Relaxed structures: BiTeSe4

In BiTeSe4, one Bi atom in 6 was replaced by Ge, Sn or Pb. All runs used one cell of 36 atoms, in which the atoms and the lattice relaxed.

Ge substituting for Bi in BiTeSe4 (P-1), 1 in 6, relaxed in rVV10:
{"group": "P-1", "cell": {"a": 10.345, "b": 10.665, "c": 11.078, "alpha": 74.22, "beta": 70.17, "gamma": 63.59}, "sites": [["Bi", "1h", 0.5, 0.5, 0.5], ["Bi", "2i", 0.1653, 0.1664, 0.1646], ["Bi", "2i", 0.3282, 0.3335, 0.3358], ["Ge", "1a", 0, 0, 0], ["Se", "2i", 0.0238, 0.9963, 0.7545], ["Se", "2i", 0.0576, 0.5986, 0.3458], ["Se", "2i", 0.1075, 0.5675, 0.8212], ["Se", "2i", 0.1436, 0.1619, 0.438], ["Se", "2i", 0.1732, 0.1466, 0.9022], ["Se", "2i", 0.2249, 0.7647, 0.5105], ["Se", "2i", 0.2531, 0.7634, 0.9829], ["Se", "2i", 0.3132, 0.3315, 0.6071], ["Se", "2i", 0.3498, 0.3381, 0.0617], ["Se", "2i", 0.3955, 0.9253, 0.679], ["Se", "2i", 0.4414, 0.9059, 0.153], ["Se", "2i", 0.4866, 0.4986, 0.7721], ["Te", "2i", 0.0835, 0.5877, 0.0809], ["Te", "2i", 0.2483, 0.7527, 0.2458], ["Te", "2i", 0.4163, 0.916, 0.4161]]}

Ge substituting for Bi in BiTeSe4 (P-1), 1 in 6, relaxed in r2SCAN+D3(BJ):
{"group": "P-1", "cell": {"a": 10.214, "b": 10.39, "c": 10.937, "alpha": 74.49, "beta": 72.16, "gamma": 63.75}, "sites": [["Bi", "1h", 0.5, 0.5, 0.5], ["Bi", "2i", 0.1647, 0.1665, 0.1652], ["Bi", "2i", 0.3275, 0.3335, 0.3365], ["Ge", "1a", 0, 0, 0], ["Se", "2i", 0.0198, 0.996, 0.7614], ["Se", "2i", 0.0613, 0.5996, 0.3407], ["Se", "2i", 0.1039, 0.5661, 0.8262], ["Se", "2i", 0.1484, 0.1608, 0.4344], ["Se", "2i", 0.1669, 0.1455, 0.9079], ["Se", "2i", 0.2291, 0.7656, 0.5059], ["Se", "2i", 0.2462, 0.7659, 0.9876], ["Se", "2i", 0.3189, 0.3299, 0.6032], ["Se", "2i", 0.3445, 0.3395, 0.0662], ["Se", "2i", 0.4, 0.9257, 0.6741], ["Se", "2i", 0.4368, 0.9055, 0.1582], ["Se", "2i", 0.4927, 0.4972, 0.7682], ["Te", "2i", 0.0838, 0.5872, 0.0811], ["Te", "2i", 0.2485, 0.7525, 0.2461], ["Te", "2i", 0.4161, 0.9162, 0.4165]]}

Sn substituting for Bi in BiTeSe4 (P-1), 1 in 6, relaxed in rVV10:
{"group": "P-1", "cell": {"a": 10.374, "b": 10.713, "c": 11.142, "alpha": 74.27, "beta": 70.03, "gamma": 63.37}, "sites": [["Bi", "1h", 0.5, 0.5, 0.5], ["Bi", "2i", 0.1668, 0.1672, 0.1657], ["Bi", "2i", 0.3305, 0.3336, 0.3349], ["Se", "2i", 0.0211, 0.9964, 0.7446], ["Se", "2i", 0.0587, 0.598, 0.3448], ["Se", "2i", 0.107, 0.5678, 0.8222], ["Se", "2i", 0.1461, 0.1644, 0.4367], ["Se", "2i", 0.1794, 0.1544, 0.9007], ["Se", "2i", 0.2255, 0.7648, 0.5092], ["Se", "2i", 0.2618, 0.7518, 0.9853], ["Se", "2i", 0.3133, 0.3333, 0.6046], ["Se", "2i", 0.3509, 0.3373, 0.0625], ["Se", "2i", 0.3939, 0.9275, 0.6782], ["Se", "2i", 0.4411, 0.9042, 0.1546], ["Se", "2i", 0.4843, 0.499, 0.7706], ["Sn", "1a", 0, 0, 0], ["Te", "2i", 0.0839, 0.585, 0.0822], ["Te", "2i", 0.2503, 0.751, 0.2483], ["Te", "2i", 0.4169, 0.9163, 0.4162]]}

Sn substituting for Bi in BiTeSe4 (P-1), 1 in 6, relaxed in r2SCAN+D3(BJ):
{"group": "P-1", "cell": {"a": 10.243, "b": 10.437, "c": 10.983, "alpha": 74.51, "beta": 72.0, "gamma": 63.72}, "sites": [["Bi", "1h", 0.5, 0.5, 0.5], ["Bi", "2i", 0.1665, 0.1673, 0.1662], ["Bi", "2i", 0.3302, 0.3334, 0.3353], ["Se", "2i", 0.0157, 0.9979, 0.7498], ["Se", "2i", 0.0632, 0.5979, 0.3404], ["Se", "2i", 0.1029, 0.568, 0.8266], ["Se", "2i", 0.1515, 0.1623, 0.4337], ["Se", "2i", 0.1728, 0.1555, 0.9054], ["Se", "2i", 0.2304, 0.7648, 0.5052], ["Se", "2i", 0.256, 0.7534, 0.9898], ["Se", "2i", 0.3193, 0.3308, 0.6011], ["Se", "2i", 0.3457, 0.3391, 0.0664], ["Se", "2i", 0.3986, 0.927, 0.6739], ["Se", "2i", 0.4363, 0.9047, 0.1592], ["Se", "2i", 0.4901, 0.4974, 0.767], ["Sn", "1a", 0, 0, 0], ["Te", "2i", 0.0844, 0.5845, 0.082], ["Te", "2i", 0.2505, 0.7506, 0.2484], ["Te", "2i", 0.4167, 0.9164, 0.4165]]}

Pb substituting for Bi in BiTeSe4 (P-1), 1 in 6, relaxed in rVV10:
{"group": "P-1", "cell": {"a": 10.341, "b": 10.715, "c": 11.151, "alpha": 74.14, "beta": 69.64, "gamma": 64.24}, "sites": [["Bi", "1h", 0.5, 0.5, 0.5], ["Bi", "2i", 0.1675, 0.1668, 0.1658], ["Bi", "2i", 0.3332, 0.333, 0.3338], ["Pb", "1a", 0, 0, 0], ["Se", "2i", 0.0188, 0.0027, 0.7299], ["Se", "2i", 0.061, 0.5924, 0.3458], ["Se", "2i", 0.1061, 0.5745, 0.8214], ["Se", "2i", 0.1477, 0.1625, 0.4371], ["Se", "2i", 0.1856, 0.1694, 0.8956], ["Se", "2i", 0.2271, 0.7597, 0.512], ["Se", "2i", 0.2738, 0.7407, 0.9872], ["Se", "2i", 0.3144, 0.3297, 0.6045], ["Se", "2i", 0.3521, 0.338, 0.0622], ["Se", "2i", 0.393, 0.9249, 0.6795], ["Se", "2i", 0.4402, 0.9076, 0.1541], ["Se", "2i", 0.4815, 0.4963, 0.771], ["Te", "2i", 0.0833, 0.5844, 0.083], ["Te", "2i", 0.2497, 0.7504, 0.2491], ["Te", "2i", 0.4166, 0.9164, 0.4165]]}

Pb substituting for Bi in BiTeSe4 (P-1), 1 in 6, relaxed in r2SCAN+D3(BJ):
{"group": "P-1", "cell": {"a": 10.239, "b": 10.457, "c": 10.963, "alpha": 74.49, "beta": 71.74, "gamma": 64.03}, "sites": [["Bi", "1h", 0.5, 0.5, 0.5], ["Bi", "2i", 0.167, 0.1669, 0.1661], ["Bi", "2i", 0.3325, 0.333, 0.3342], ["Pb", "1a", 0, 0, 0], ["Se", "2i", 0.0135, 0.0018, 0.7367], ["Se", "2i", 0.0651, 0.5953, 0.3417], ["Se", "2i", 0.1022, 0.5715, 0.8259], ["Se", "2i", 0.153, 0.1624, 0.4338], ["Se", "2i", 0.1785, 0.1665, 0.9003], ["Se", "2i", 0.2316, 0.7627, 0.5071], ["Se", "2i", 0.2669, 0.7407, 0.9913], ["Se", "2i", 0.3198, 0.33, 0.6011], ["Se", "2i", 0.3462, 0.338, 0.0658], ["Se", "2i", 0.3976, 0.9267, 0.675], ["Se", "2i", 0.4359, 0.9057, 0.1582], ["Se", "2i", 0.488, 0.4966, 0.7675], ["Te", "2i", 0.0842, 0.5838, 0.0827], ["Te", "2i", 0.2506, 0.7498, 0.249], ["Te", "2i", 0.4168, 0.9163, 0.4164]]}
